Relaxed structures: InAlPAs

In InAlPAs, a fraction x of the Al atoms was replaced by Ga. Every composition used one cell of 12 atoms with 3 of these sites, and the atoms and the lattice relaxed.

InAlPAs (Cm), relaxed in PBEsol:
{"group": "Cm", "cell": {"a": 7.053, "b": 4.072, "c": 7.096, "beta": 109.34}, "sites": [["Al", "2a", 0.3723, 0, 0.1171], ["As", "2a", 0.494, 0, 0.4818], ["In", "2a", 0.3784, 0.5, 0.6352], ["P", "2a", 0.0053, 0, 0.0159]]}

InGaPAs (Cm), relaxed in PBEsol:
{"group": "Cm", "cell": {"a": 7.045, "b": 4.068, "c": 7.11, "beta": 109.27}, "sites": [["As", "2a", 0.006, 0.5, 0.518], ["Ga", "2a", 0.1273, 0.5, 0.8817], ["In", "2a", 0.1215, 0, 0.3646], ["P", "2a", 0.4952, 0.5, 0.9857]]}
